Relaxed structures: Ta2Nb5N7

The amount of C in Ta2Nb5N7 was varied, by putting it in place of one N atom (site 3 of 4) in cells of 42 and 14 atoms. In each cell the atoms and the lattice relaxed.

Ta2Nb5N7 (P-6m2), relaxed in r2SCAN+SOC (our DFT code):
{"group": "P-6m2", "cell": {"a": 2.948, "c": 20.152}, "sites": [["N", "1c", "1/3", "2/3", 0], ["N", "2h", "1/3", "2/3", 0.1435], ["N", "2h", "1/3", "2/3", 0.2851], ["N", "2h", "1/3", "2/3", 0.4286], ["Nb", "1f", "2/3", "1/3", 0.5], ["Nb", "2i", "2/3", "1/3", 0.0714], ["Nb", "2i", "2/3", "1/3", 0.3572], ["Ta", "2i", "2/3", "1/3", 0.2143]]}

Ta2Nb5N7 (P-6m2), relaxed in OFR2 (VASP):
{"group": "P-6m2", "cell": {"a": 2.941, "c": 20.112}, "sites": [["N", "1c", "1/3", "2/3", 0], ["N", "2h", "1/3", "2/3", 0.1432], ["N", "2h", "1/3", "2/3", 0.2855], ["N", "2h", "1/3", "2/3", 0.4286], ["Nb", "1f", "2/3", "1/3", 0.5], ["Nb", "2i", "2/3", "1/3", 0.0713], ["Nb", "2i", "2/3", "1/3", 0.3573], ["Ta", "2i", "2/3", "1/3", 0.2143]]}

C substituting for N (site 3 of 4) in Ta2Nb5N7 (P-6m2), 4.76% C, relaxed in r2SCAN (our DFT code):
{"group": "P31m", "cell": {"a": 5.115, "c": 20.14}, "sites": [["C", "1a", 0, 0, 0.2856], ["N", "1a", 0, 0, 0.1427], ["N", "1a", 0, 0, 0.4292], ["N", "1a", 0, 0, 0.5717], ["N", "1a", 0, 0, 0.7149], ["N", "1a", 0, 0, 0.8564], ["N", "1a", 0, 0, 0.9997], ["N", "2b", "1/3", "2/3", 0.1426], ["N", "2b", "1/3", "2/3", 0.2849], ["N", "2b", "1/3", "2/3", 0.4296], ["N", "2b", "1/3", "2/3", 0.5717], ["N", "2b", "1/3", "2/3", 0.7149], ["N", "2b", "1/3", "2/3", 0.8564], ["N", "2b", "1/3", "2/3", 0.9997], ["Nb", "3c", 0, 0.3333, 0.0715], ["Nb", "3c", 0, 0.3333, 0.6427], ["Nb", "3c", 0, 0.3333, 0.9287], ["Nb", "3c", 0, 0.3333, 0.4999], ["Nb", "3c", 0, 0.3334, 0.3569], ["Ta", "3c", 0, 0.3331, 0.2146], ["Ta", "3c", 0, 0.3333, 0.7857]]}

C substituting for N (site 3 of 4) in Ta2Nb5N7 (P-6m2), 4.76% C, relaxed in PBEsol (our DFT code):
{"group": "P31m", "cell": {"a": 5.086, "c": 20.011}, "sites": [["C", "1a", 0, 0, 0.2858], ["N", "1a", 0, 0, 0.1427], ["N", "1a", 0, 0, 0.429], ["N", "1a", 0, 0, 0.5716], ["N", "1a", 0, 0, 0.7147], ["N", "1a", 0, 0, 0.8566], ["N", "1a", 0, 0, 0.9998], ["N", "2b", "1/3", "2/3", 0.1426], ["N", "2b", "1/3", "2/3", 0.2852], ["N", "2b", "1/3", "2/3", 0.4295], ["N", "2b", "1/3", "2/3", 0.5716], ["N", "2b", "1/3", "2/3", 0.7147], ["N", "2b", "1/3", "2/3", 0.8566], ["N", "2b", "1/3", "2/3", 0.9998], ["Nb", "3c", 0, 0.3333, 0.4999], ["Nb", "3c", 0, 0.3333, 0.0714], ["Nb", "3c", 0, 0.3333, 0.9287], ["Nb", "3c", 0, 0.3333, 0.6426], ["Nb", "3c", 0, 0.3336, 0.3571], ["Ta", "3c", 0, 0.3332, 0.2145], ["Ta", "3c", 0, 0.3333, 0.7857]]}

C substituting for N (site 3 of 4) in Ta2Nb5N7 (P-6m2), 4.76% C, relaxed in r2SCAN+SOC (our DFT code):
{"group": "P31m", "cell": {"a": 5.114, "c": 20.137}, "sites": [["C", "1a", 0, 0, 0.2856], ["N", "1a", 0, 0, 0.1428], ["N", "1a", 0, 0, 0.4291], ["N", "1a", 0, 0, 0.5716], ["N", "1a", 0, 0, 0.7149], ["N", "1a", 0, 0, 0.8564], ["N", "1a", 0, 0, 0.9998], ["N", "2b", "1/3", "2/3", 0.1427], ["N", "2b", "1/3", "2/3", 0.2849], ["N", "2b", "1/3", "2/3", 0.4295], ["N", "2b", "1/3", "2/3", 0.5716], ["N", "2b", "1/3", "2/3", 0.7149], ["N", "2b", "1/3", "2/3", 0.8564], ["N", "2b", "1/3", "2/3", 0.9998], ["Nb", "3c", 0, 0.3333, 0.0715], ["Nb", "3c", 0, 0.3333, 0.6427], ["Nb", "3c", 0, 0.3333, 0.9286], ["Nb", "3c", 0, 0.3334, 0.4999], ["Nb", "3c", 0, 0.3334, 0.3569], ["Ta", "3c", 0, 0.3331, 0.2146], ["Ta", "3c", 0, 0.3333, 0.7857]]}

C substituting for N (site 3 of 4) in Ta2Nb5N7 (P-6m2), 4.76% C, relaxed in OFR2 (VASP):
{"group": "P31m", "cell": {"a": 5.102, "c": 20.099}, "sites": [["C", "1a", 0, 0, 0.7141], ["N", "1a", 0, 0, 0.0002], ["N", "1a", 0, 0, 0.1433], ["N", "1a", 0, 0, 0.2854], ["N", "1a", 0, 0, 0.4284], ["N", "1a", 0, 0, 0.5708], ["N", "1a", 0, 0, 0.8575], ["N", "2b", "1/3", "2/3", 0.0002], ["N", "2b", "1/3", "2/3", 0.1433], ["N", "2b", "1/3", "2/3", 0.2854], ["N", "2b", "1/3", "2/3", 0.4284], ["N", "2b", "1/3", "2/3", 0.5704], ["N", "2b", "1/3", "2/3", 0.7147], ["N", "2b", "1/3", "2/3", 0.8576], ["Nb", "3c", 0, 0.6663, 0.6429], ["Nb", "3c", 0, 0.6667, 0.0713], ["Nb", "3c", 0, 0.6667, 0.3574], ["Nb", "3c", 0, 0.6667, 0.5001], ["Nb", "3c", 0, 0.6667, 0.9286], ["Ta", "3c", 0, 0.6667, 0.2144], ["Ta", "3c", 0, 0.6667, 0.7854]]}

C substituting for N (site 3 of 4) in Ta2Nb5N7 (P-6m2), 14.3% C, relaxed in r2SCAN (our DFT code):
14
Lattice="2.9622 0 0 -1.4811 2.5653 0 0 0 20.1167" pbc="T T T"
Nb 1.481 0.855 1.437
N 0 1.71 2.852
Ta 1.481 0.855 4.33
C 0 1.71 5.74
Nb 1.481 0.855 7.168
N 0 1.71 8.657
Nb 1.481 0.855 10.056
N 0 1.71 11.504
Nb 1.481 0.855 12.928
N 0 1.71 14.383
Ta 1.481 0.855 15.805
N 0 1.71 17.227
Nb 1.481 0.855 18.681
N 0 1.71 20.107

C substituting for N (site 3 of 4) in Ta2Nb5N7 (P-6m2), 14.3% C, relaxed in PBEsol (our DFT code):
14
Lattice="2.9446 0 0 -1.4723 2.5501 0 0 0 20.0028" pbc="T T T"
Nb 1.472 0.85 1.426
N 0 1.7 2.832
Ta 1.472 0.85 4.301
C 0 1.7 5.712
Nb 1.472 0.85 7.134
N 0 1.7 8.609
Nb 1.472 0.85 10.001
N 0 1.7 11.438
Nb 1.472 0.85 12.854
N 0 1.7 14.297
Ta 1.472 0.85 15.715
N 0 1.7 17.133
Nb 1.472 0.85 18.575
N 0 1.7 19.993

C substituting for N (site 3 of 4) in Ta2Nb5N7 (P-6m2), 14.3% C, relaxed in r2SCAN+SOC (our DFT code):
14
Lattice="2.9619 0 0 -1.481 2.5651 0 0 0 20.1133" pbc="T T T"
Nb 1.481 0.855 1.436
N 0 1.71 2.853
Ta 1.481 0.855 4.329
C 0 1.71 5.738
Nb 1.481 0.855 7.166
N 0 1.71 8.655
Nb 1.481 0.855 10.054
N 0 1.71 11.502
Nb 1.481 0.855 12.927
N 0 1.71 14.381
Ta 1.481 0.855 15.802
N 0 1.71 17.224
Nb 1.481 0.855 18.678
N 0 1.71 20.105

C substituting for N (site 3 of 4) in Ta2Nb5N7 (P-6m2), 14.3% C, relaxed in OFR2 (VASP):
14
Lattice="2.9548 0 0 -1.4774 2.5589 0 0 0 20.0799" pbc="T T T"
Nb 1.477 0.853 1.43
N 0 1.706 2.84
Ta 1.477 0.853 4.318
C 0 1.706 5.736
Nb 1.477 0.853 7.161
N 0 1.706 8.644
Nb 1.477 0.853 10.04
N 0 1.706 11.483
Nb 1.477 0.853 12.904
N 0 1.706 14.35
Ta 1.477 0.853 15.775
N 0 1.706 17.201
Nb 1.477 0.853 18.647
N 0 1.706 20.069
